Relaxed structures: CuIn3As2Se2

A uniaxial stress strained CuIn3As2Se2 along [110]. Positive strain is tensile. Indices refer to the conventional cell of the ordered crystal (P-4m2). The atoms and the rest of the lattice relaxed, so that the only stress is the imposed one.

CuIn3As2Se2 (P-4m2), -3% uniaxial strain along [110], relaxed in PBEsol (Quantum ESPRESSO) (doubtful):
{"group": "C222", "cell": {"a": 5.796, "b": 6.048, "c": 11.839}, "sites": [["As", "4k", 0.25, 0.25, 0.6324], ["Cu", "2a", 0, 0, 0], ["In", "2d", 0, 0, 0.5], ["In", "4j", 0, 0.5, 0.236], ["Se", "4k", 0.25, 0.25, 0.1011]]}

CuIn3As2Se2 (P-4m2), -1.5% uniaxial strain along [110], relaxed in PBEsol (Quantum ESPRESSO) (doubtful):
{"group": "C222", "cell": {"a": 5.886, "b": 6.012, "c": 11.766}, "sites": [["As", "4k", 0.25, 0.25, 0.6325], ["Cu", "2a", 0, 0, 0], ["In", "2d", 0, 0, 0.5], ["In", "4j", 0, 0.5, 0.2358], ["Se", "4k", 0.25, 0.25, 0.1008]]}

CuIn3As2Se2 (P-4m2), +1.5% uniaxial strain along [110], relaxed in PBEsol (Quantum ESPRESSO) (doubtful):
{"group": "C222", "cell": {"a": 5.936, "b": 6.065, "c": 11.63}, "sites": [["As", "4k", 0.25, 0.25, 0.3672], ["Cu", "2a", 0, 0, 0], ["In", "2d", 0, 0, 0.5], ["In", "4j", 0, 0.5, 0.2354], ["Se", "4k", 0.25, 0.25, 0.8998]]}

CuIn3As2Se2 (P-4m2), +3% uniaxial strain along [110], relaxed in PBEsol (Quantum ESPRESSO) (doubtful):
{"group": "C222", "cell": {"a": 5.904, "b": 6.154, "c": 11.572}, "sites": [["As", "4k", 0.25, 0.25, 0.3671], ["Cu", "2a", 0, 0, 0], ["In", "2d", 0, 0, 0.5], ["In", "4j", 0, 0.5, 0.2352], ["Se", "4k", 0.25, 0.25, 0.9001]]}

CuIn3As2Se2 (P-4m2), +3% uniaxial strain along [110], other dimensions held, relaxed in PBEsol (Quantum ESPRESSO) (doubtful):
{"group": "C222", "cell": {"a": 5.975, "b": 6.154, "c": 11.698}, "sites": [["As", "4k", 0.25, 0.25, 0.3673], ["Cu", "2a", 0, 0, 0], ["In", "2d", 0, 0, 0.5], ["In", "4j", 0, 0.5, 0.2356], ["Se", "4k", 0.25, 0.25, 0.8995]]}
